Relaxed structures: Sr2MgZn4Si3

One point defect at a time was put into Sr2MgZn4Si3: Sr vacancy; N interstitial. The perfect cell has 30 atoms. Its lattice was held, and the atoms relaxed.

Sr2MgZn4Si3 (P-4m2), relaxed in r2SCAN:
{"group": "P-4m2", "cell": {"a": 4.257, "c": 10.894}, "sites": [["Mg", "1a", 0, 0, 0], ["Si", "1b", 0.5, 0.5, 0], ["Si", "2g", 0, 0.5, 0.3702], ["Sr", "2g", 0, 0.5, 0.7362], ["Zn", "1c", 0.5, 0.5, 0.5], ["Zn", "1d", 0, 0, 0.5], ["Zn", "2g", 0, 0.5, 0.1437]]}

Sr2MgZn4Si3 (P-4m2), relaxed in PBEsol:
{"group": "P-4m2", "cell": {"a": 4.22, "c": 10.806}, "sites": [["Mg", "1a", 0, 0, 0], ["Si", "1b", 0.5, 0.5, 0], ["Si", "2g", 0, 0.5, 0.3701], ["Sr", "2g", 0, 0.5, 0.7356], ["Zn", "1c", 0.5, 0.5, 0.5], ["Zn", "1d", 0, 0, 0.5], ["Zn", "2g", 0, 0.5, 0.1441]]}

A neutral Sr vacancy in Sr2MgZn4Si3 (P-4m2), 30-atom cell, relaxed in r2SCAN:
29
Lattice="4.257 4.257 0 -8.5141 4.257 0 0 0 10.8938" pbc="T T T"
Mg -0.004 0.052 0.041
Mg 0.004 4.205 0.041
Mg -4.257 4.257 -0.001
Si -2.129 6.386 0.023
Zn -2.128 4.198 1.596
Zn -6.386 4.316 1.596
Zn 2.129 4.257 1.628
Sr -4.269 6.397 2.886
Sr 0.012 6.374 2.886
Si -2.114 4.239 4.036
Si -6.4 4.275 4.036
Si 2.129 4.257 4.041
Zn -0.006 0.071 5.395
Zn -2.052 2.121 5.391
Zn 2.052 2.136 5.391
Zn 0.006 4.186 5.395
Zn -4.257 4.257 5.437
Zn -2.129 6.386 5.435
Si -4.267 6.401 6.848
Si 0.01 6.37 6.848
Si 0 2.129 6.889
Sr -6.38 4.258 8.003
Sr -2.134 4.256 8.003
Sr 2.129 4.257 8.006
Zn 0 2.129 9.333
Zn -4.26 6.405 9.331
Zn 0.003 6.366 9.331
Si -2.161 2.113 10.891
Si -6.353 6.401 10.891

A neutral Sr vacancy in Sr2MgZn4Si3 (P-4m2), 30-atom cell, relaxed in PBEsol:
29
Lattice="4.2201 4.2201 0 -8.4402 4.2201 0 0 0 10.8064" pbc="T T T"
Mg -0.003 0.045 0.04
Mg 0.003 4.175 0.04
Si -2.11 6.33 0.024
Zn -2.112 4.165 1.583
Zn 2.11 4.22 1.612
Zn -6.329 4.275 1.583
Sr -4.234 6.341 2.863
Sr 0.013 6.32 2.863
Si -6.345 4.238 4.002
Si -2.095 4.202 4.002
Si 2.11 4.22 4.008
Zn -0.005 0.062 5.36
Zn -2.044 2.103 5.358
Zn 2.044 2.117 5.358
Zn -4.22 4.22 5.392
Zn 0.005 4.158 5.36
Zn -2.11 6.33 5.391
Si 0 2.11 6.838
Si -4.23 6.346 6.797
Si 0.01 6.314 6.797
Sr -6.325 4.222 7.935
Sr -2.115 4.218 7.935
Sr 2.11 4.22 7.941
Zn -4.22 6.35 9.249
Zn 0 6.311 9.249
Zn 0 2.11 9.257
Si -2.143 2.094 10.799
Mg -4.22 4.22 10.802
Si -6.298 6.346 10.799

A neutral N interstitial in Sr2MgZn4Si3 (P-4m2), 30-atom cell, relaxed in r2SCAN:
31
Lattice="4.257 4.257 0 -8.5141 4.257 0 0 0 10.8938" pbc="T T T"
Mg -4.279 4.307 0.001
Mg 3.918 4.373 0.021
Si -6.461 6.274 0.009
N -2.124 1.16 0.932
Zn -6.493 4.188 1.496
Zn -2.027 4.413 1.463
Zn 2.056 3.733 1.851
Sr -0.225 1.954 2.815
Sr -4.108 2.082 2.775
Sr -4.218 6.275 2.91
Si -6.379 4.17 3.961
Si -2.109 4.224 3.959
Si 2.113 4.084 4.195
Zn -2.141 2.127 5.43
Zn -4.259 4.252 5.413
Zn -0.062 4.251 5.431
Zn -2.111 6.346 5.407
Zn -6.402 6.225 5.457
Zn -4.186 8.472 5.455
Si -0.005 2.136 6.842
Si -4.27 2.17 6.811
Si -4.25 6.372 6.87
Sr 2.132 4.255 7.861
Sr -2.11 4.29 8.02
Sr -6.423 4.271 8.066
Zn -4.262 2.213 9.247
Zn 0.005 2.22 9.284
Zn -4.265 6.455 9.35
Si -2.088 2.485 10.735
Mg 0.303 4.406 10.886
Si -2.078 6.437 10.861

A neutral N interstitial in Sr2MgZn4Si3 (P-4m2), 30-atom cell, relaxed in PBEsol:
31
Lattice="4.2201 4.2201 0 -8.4402 4.2201 0 0 0 10.8064" pbc="T T T"
Mg -4.24 4.275 0.008
Mg 3.889 4.332 0.026
N -2.095 1.184 0.975
Zn -6.439 4.155 1.485
Zn -2.005 4.384 1.461
Zn 2.028 3.691 1.838
Sr -0.226 1.936 2.802
Sr -4.067 2.062 2.759
Sr -4.183 6.224 2.891
Si -6.321 4.135 3.921
Si -2.093 4.193 3.926
Si 2.095 4.051 4.17
Zn -2.123 2.109 5.384
Zn -4.222 4.212 5.366
Zn -0.066 4.212 5.389
Zn -6.341 6.163 5.417
Zn -2.096 6.293 5.365
Zn -4.144 8.393 5.409
Si -4.233 2.144 6.758
Si -0.005 2.108 6.784
Si -4.213 6.309 6.818
Sr 2.111 4.214 7.789
Sr -2.093 4.25 7.949
Sr -6.365 4.23 7.994
Zn -4.225 2.195 9.173
Zn 0.01 2.194 9.201
Zn -4.233 6.399 9.269
Si -2.069 2.471 10.632
Mg 0.295 4.369 10.797
Si -6.405 6.22 10.795
Si -2.069 6.384 10.755
